Relaxed structures: Fe3Ga

In Fe3Ga, one Fe atom in 24 (next to 4 Fe and 4 Ga) was replaced by Sn or Pt. All runs used one cell of 32 atoms, in which the atoms and the lattice relaxed.

Sn substituting for Fe (next to 4 Fe and 4 Ga) in Fe3Ga (Fm-3m), 1 in 24, spin-polarized, relaxed in r2SCAN:
{"group": "F-43m", "cell": {"a": 11.699}, "sites": [["Fe", "4b", 0, 0, 0.5], ["Fe", "4c", 0.25, 0.25, 0.25], ["Fe", "4d", 0.25, 0.25, 0.75], ["Fe", "16e", 0.1245, 0.1245, 0.6245], ["Fe", "16e", 0.1301, 0.1301, 0.1301], ["Fe", "24f", 0, 0, 0.25], ["Fe", "24g", 0.001, 0.25, 0.25], ["Ga", "16e", 0.1238, 0.1238, 0.3762], ["Ga", "16e", 0.1335, 0.1335, 0.8665], ["Sn", "4a", 0, 0, 0]]}

Sn substituting for Fe (next to 4 Fe and 4 Ga) in Fe3Ga (Fm-3m), 1 in 24, spin-polarized, relaxed in PBEsol:
{"group": "F-43m", "cell": {"a": 11.46}, "sites": [["Fe", "4b", 0, 0, 0.5], ["Fe", "4c", 0.25, 0.25, 0.25], ["Fe", "4d", 0.25, 0.25, 0.75], ["Fe", "16e", 0.1243, 0.1243, 0.6243], ["Fe", "16e", 0.1307, 0.1307, 0.1307], ["Fe", "24f", 0, 0, 0.2492], ["Fe", "24g", 0.0003, 0.25, 0.25], ["Ga", "16e", 0.1241, 0.1241, 0.3759], ["Ga", "16e", 0.1336, 0.1336, 0.8665], ["Sn", "4a", 0, 0, 0]]}

Sn substituting for Fe (next to 4 Fe and 4 Ga) in Fe3Ga (Fm-3m), 1 in 24, spin-polarized, relaxed in r2SCAN+rVV10:
{"group": "F-43m", "cell": {"a": 11.654}, "sites": [["Fe", "4b", 0, 0, 0.5], ["Fe", "4c", 0.25, 0.25, 0.25], ["Fe", "4d", 0.25, 0.25, 0.75], ["Fe", "16e", 0.1246, 0.1246, 0.6246], ["Fe", "16e", 0.13, 0.13, 0.13], ["Fe", "24f", 0, 0, 0.25], ["Fe", "24g", 0.0009, 0.25, 0.25], ["Ga", "16e", 0.1239, 0.1239, 0.3761], ["Ga", "16e", 0.1333, 0.1333, 0.8667], ["Sn", "4a", 0, 0, 0]]}

Pt substituting for Fe (next to 4 Fe and 4 Ga) in Fe3Ga (Fm-3m), 1 in 24, spin-polarized, relaxed in r2SCAN:
{"group": "F-43m", "cell": {"a": 11.632}, "sites": [["Fe", "4b", 0, 0, 0.5], ["Fe", "4c", 0.25, 0.25, 0.25], ["Fe", "4d", 0.25, 0.25, 0.75], ["Fe", "16e", 0.1254, 0.1254, 0.6254], ["Fe", "16e", 0.129, 0.129, 0.129], ["Fe", "24f", 0, 0, 0.2513], ["Fe", "24g", 0.0005, 0.25, 0.25], ["Ga", "16e", 0.1261, 0.1261, 0.3739], ["Ga", "16e", 0.1265, 0.1265, 0.8735], ["Pt", "4a", 0, 0, 0]]}

Pt substituting for Fe (next to 4 Fe and 4 Ga) in Fe3Ga (Fm-3m), 1 in 24, spin-polarized, relaxed in PBEsol:
{"group": "F-43m", "cell": {"a": 11.392}, "sites": [["Fe", "4b", 0, 0, 0.5], ["Fe", "4c", 0.25, 0.25, 0.25], ["Fe", "4d", 0.25, 0.25, 0.75], ["Fe", "16e", 0.1249, 0.1249, 0.6249], ["Fe", "16e", 0.1293, 0.1293, 0.1293], ["Fe", "24f", 0, 0, 0.2508], ["Fe", "24g", 0.0001, 0.25, 0.25], ["Ga", "16e", 0.1245, 0.1245, 0.3755], ["Ga", "16e", 0.1281, 0.1281, 0.8719], ["Pt", "4a", 0, 0, 0]]}

Pt substituting for Fe (next to 4 Fe and 4 Ga) in Fe3Ga (Fm-3m), 1 in 24, spin-polarized, relaxed in r2SCAN+rVV10:
{"group": "F-43m", "cell": {"a": 11.586}, "sites": [["Fe", "4b", 0, 0, 0.5], ["Fe", "4c", 0.25, 0.25, 0.25], ["Fe", "4d", 0.25, 0.25, 0.75], ["Fe", "16e", 0.1254, 0.1254, 0.6254], ["Fe", "16e", 0.129, 0.129, 0.129], ["Fe", "24f", 0, 0, 0.2512], ["Fe", "24g", 0.0005, 0.25, 0.25], ["Ga", "16e", 0.1259, 0.1259, 0.3741], ["Ga", "16e", 0.1267, 0.1267, 0.8733], ["Pt", "4a", 0, 0, 0]]}
